Crystal record: Zr2TaSe6 (C2/m)

The starting structure is a calculated one from the Alexandria database (agm005756544).

Our DFT code relaxed the cell in r2SCAN+D3(BJ), with our DFT code's soft PAW datasets, plane waves to 500 eV, Gaussian smearing of 0.1 eV. That geometry also served for the hybrid HSE06+D3(BJ) (our DFT code). A copy was also relaxed with rVV10 (our DFT code).

Computing times, on virtual CPUs of a shared AMD EPYC server
Method | k-points | One run
r2SCAN+D3(BJ) (our DFT code) | 9×5×9 | 80 s on 2 CPUs
r2SCAN+D3(BJ) (VASP) | 9×5×9 | not given
rVV10 (our DFT code) | 9×5×9 | 1.7 min on 1 CPU
mBEEF (VASP) | 9×5×9 | not given
r2SCAN (our DFT code) | 9×5×9 | 43 s on 2 CPUs
HSE06+D3(BJ) (our DFT code) | 9×5×9 | 46 s on 16 CPUs
One run is the wall time to compute the 9-atom cell from scratch, at fixed geometry with those k-points, plus any analysis of its bands, orbitals and charges, which differs between methods.

HSE06+D3(BJ) tends to make a metal's bands too wide and its moments too large, so a GGA is often nearer to measurement. The density of states is a broadened average over interpolated bands, and can be 20% or more from the value at the Fermi level itself. The k-mesh alone can make changes of about 3% in the density of states, so its trend here is hardly resolved.

data_Zr2TaSe6
_symmetry_space_group_name_H-M 'C2/m'
_symmetry_Int_Tables_number 12
_cell_length_a 16.53
_cell_length_b 3.67
_cell_length_c 7.642
_cell_angle_alpha 90
_cell_angle_beta 106.12
_cell_angle_gamma 90
loop_
_atom_site_label
_atom_site_fract_x
_atom_site_fract_y
_atom_site_fract_z
Se1 0.1628 0 0.0738
Se2 0.1654 0 0.5861
Se3 0.4963 0 0.2408
Zr1 0.6657 0 0.3322
Ta1 0 0 0

At 0 K, rVV10 finds no imaginary vibration at the zone centre.

Property | r2SCAN+D3(BJ) | HSE06+D3(BJ) | rVV10
Formation energy (eV/atom) | −1.323 | n/a | −1.088
Volume per atom (Å³) | 24.74 | n/a | 25.40
Density of states at E_F (states/eV per atom) | 0.33 | 0.26 | 0.36
Highest phonon at Γ (cm⁻¹) | n/a | n/a | 245

It has no band gap in r2SCAN+D3(BJ), and the states at the Fermi level are mainly Ta d and Zr d. It has none in HSE06+D3(BJ) either.